Relaxed structures: Ti2Pt9Pd

In Ti2Pt9Pd, one Pt atom in 18 (site 3 of 4) was replaced by Co or Cu. All runs used one cell of 24 atoms, in which the atoms and the lattice relaxed.

Ti2Pt9Pd (P4/mmm), relaxed in SG4 (VASP):
{"group": "P4/mmm", "cell": {"a": 3.889, "c": 11.719}, "sites": [["Pd", "1a", 0, 0, 0], ["Pt", "1c", 0.5, 0.5, 0], ["Pt", "2e", 0, 0.5, 0.5], ["Pt", "2h", 0.5, 0.5, 0.3359], ["Pt", "4i", 0, 0.5, 0.1724], ["Ti", "2g", 0, 0, 0.328]]}

Ti2Pt9Pd (P4/mmm), relaxed in HSE06 (our DFT code):
{"group": "P4/mmm", "cell": {"a": 3.897, "c": 11.823}, "sites": [["Pd", "1a", 0, 0, 0], ["Pt", "1c", 0.5, 0.5, 0], ["Pt", "2e", 0, 0.5, 0.5], ["Pt", "2h", 0.5, 0.5, 0.3373], ["Pt", "4i", 0, 0.5, 0.1747], ["Ti", "2g", 0, 0, 0.3273]]}

Ti2Pt9Pd (P4/mmm), relaxed in HISS (our DFT code):
{"group": "P4/mmm", "cell": {"a": 3.885, "c": 11.79}, "sites": [["Pd", "1a", 0, 0, 0], ["Pt", "1c", 0.5, 0.5, 0], ["Pt", "2e", 0, 0.5, 0.5], ["Pt", "2h", 0.5, 0.5, 0.3376], ["Pt", "4i", 0, 0.5, 0.1752], ["Ti", "2g", 0, 0, 0.3272]]}

Co substituting for Pt (site 3 of 4) in Ti2Pt9Pd (P4/mmm), 1 in 18, spin-polarized, relaxed in r2SCAN (our DFT code):
{"group": "I4mm", "cell": {"a": 5.519, "c": 23.568}, "sites": [["Co", "2a", 0, 0, 0.168], ["Pd", "4b", 0, 0.5, 0.0008], ["Pt", "2a", 0, 0, 0.0007], ["Pt", "2a", 0, 0, 0.3308], ["Pt", "2a", 0, 0, 0.5], ["Pt", "2a", 0, 0, 0.668], ["Pt", "2a", 0, 0, 0.8315], ["Pt", "8c", 0.2468, 0.2468, 0.0885], ["Pt", "8c", 0.2482, 0.2482, 0.2479], ["Pt", "8c", 0.25, 0.25, 0.9133], ["Ti", "4b", 0, 0.5, 0.1646], ["Ti", "4b", 0, 0.5, 0.3358]]}

Co substituting for Pt (site 3 of 4) in Ti2Pt9Pd (P4/mmm), 1 in 18, spin-polarized, relaxed in PBEsol (our DFT code):
{"group": "I4mm", "cell": {"a": 5.481, "c": 23.405}, "sites": [["Co", "2a", 0, 0, 0.1682], ["Pd", "4b", 0, 0.5, 0.0008], ["Pt", "2a", 0, 0, 0.0006], ["Pt", "2a", 0, 0, 0.3311], ["Pt", "2a", 0, 0, 0.5005], ["Pt", "2a", 0, 0, 0.6678], ["Pt", "2a", 0, 0, 0.8314], ["Pt", "8c", 0.2467, 0.2467, 0.0881], ["Pt", "8c", 0.2478, 0.2478, 0.248], ["Pt", "8c", 0.25, 0.25, 0.9136], ["Ti", "4b", 0, 0.5, 0.1648], ["Ti", "4b", 0, 0.5, 0.3353]]}

Cu substituting for Pt (site 3 of 4) in Ti2Pt9Pd (P4/mmm), 1 in 18, relaxed in r2SCAN (our DFT code):
{"group": "I4mm", "cell": {"a": 5.528, "c": 23.516}, "sites": [["Cu", "2a", 0, 0, 0.1686], ["Pd", "4b", 0, 0.5, 0.0008], ["Pt", "2a", 0, 0, 0.0006], ["Pt", "2a", 0, 0, 0.3305], ["Pt", "2a", 0, 0, 0.4999], ["Pt", "2a", 0, 0, 0.6681], ["Pt", "2a", 0, 0, 0.8313], ["Pt", "8c", 0.2471, 0.2471, 0.0884], ["Pt", "8c", 0.2485, 0.2485, 0.2481], ["Pt", "8c", 0.2497, 0.2497, 0.4132], ["Ti", "4b", 0, 0.5, 0.1643], ["Ti", "4b", 0, 0.5, 0.336]]}

Cu substituting for Pt (site 3 of 4) in Ti2Pt9Pd (P4/mmm), 1 in 18, relaxed in PBEsol (our DFT code):
{"group": "I4mm", "cell": {"a": 5.496, "c": 23.364}, "sites": [["Cu", "2a", 0, 0, 0.1683], ["Pd", "4b", 0, 0.5, 0.0007], ["Pt", "2a", 0, 0, 0.0006], ["Pt", "2a", 0, 0, 0.3309], ["Pt", "2a", 0, 0, 0.5], ["Pt", "2a", 0, 0, 0.6678], ["Pt", "2a", 0, 0, 0.8316], ["Pt", "8c", 0.2472, 0.2472, 0.0879], ["Pt", "8c", 0.2486, 0.2486, 0.2483], ["Pt", "8c", 0.2497, 0.2497, 0.4136], ["Ti", "4b", 0, 0.5, 0.1644], ["Ti", "4b", 0, 0.5, 0.3357]]}

Cu substituting for Pt (site 3 of 4) in Ti2Pt9Pd (P4/mmm), 1 in 18, relaxed in SG4 (VASP):
{"group": "I4mm", "cell": {"a": 5.49, "c": 23.339}, "sites": [["Cu", "2a", 0, 0, 0.1682], ["Pd", "4b", 0, 0.5, 0.0007], ["Pt", "2a", 0, 0, 0.0005], ["Pt", "2a", 0, 0, 0.331], ["Pt", "2a", 0, 0, 0.4999], ["Pt", "2a", 0, 0, 0.6678], ["Pt", "2a", 0, 0, 0.8317], ["Pt", "8c", 0.2474, 0.2474, 0.0877], ["Pt", "8c", 0.2487, 0.2487, 0.2484], ["Pt", "8c", 0.2497, 0.2497, 0.4137], ["Ti", "4b", 0, 0.5, 0.1645], ["Ti", "4b", 0, 0.5, 0.3356]]}

Cu substituting for Pt (site 3 of 4) in Ti2Pt9Pd (P4/mmm), 1 in 18, relaxed in HSE06 (our DFT code):
{"group": "I4mm", "cell": {"a": 5.497, "c": 23.606}, "sites": [["Cu", "2a", 0, 0, 0.1689], ["Pd", "4b", 0, 0.5, 0.0007], ["Pt", "2a", 0, 0, 0.0008], ["Pt", "2a", 0, 0, 0.3302], ["Pt", "2a", 0, 0, 0.4998], ["Pt", "2a", 0, 0, 0.6684], ["Pt", "2a", 0, 0, 0.8311], ["Pt", "8c", 0.2476, 0.2476, 0.0889], ["Pt", "8c", 0.2488, 0.2488, 0.2481], ["Pt", "8c", 0.2497, 0.2497, 0.4126], ["Ti", "4b", 0, 0.5, 0.1643], ["Ti", "4b", 0, 0.5, 0.3363]]}

Cu substituting for Pt (site 3 of 4) in Ti2Pt9Pd (P4/mmm), 1 in 18, relaxed in HISS (our DFT code):
{"group": "I4mm", "cell": {"a": 5.477, "c": 23.566}, "sites": [["Cu", "2a", 0, 0, 0.1691], ["Pd", "4b", 0, 0.5, 0.0007], ["Pt", "2a", 0, 0, 0.0008], ["Pt", "2a", 0, 0, 0.33], ["Pt", "2a", 0, 0, 0.4997], ["Pt", "2a", 0, 0, 0.6685], ["Pt", "2a", 0, 0, 0.8311], ["Pt", "8c", 0.2476, 0.2476, 0.089], ["Pt", "8c", 0.2489, 0.2489, 0.2481], ["Pt", "8c", 0.2497, 0.2497, 0.4125], ["Ti", "4b", 0, 0.5, 0.1642], ["Ti", "4b", 0, 0.5, 0.3363]]}
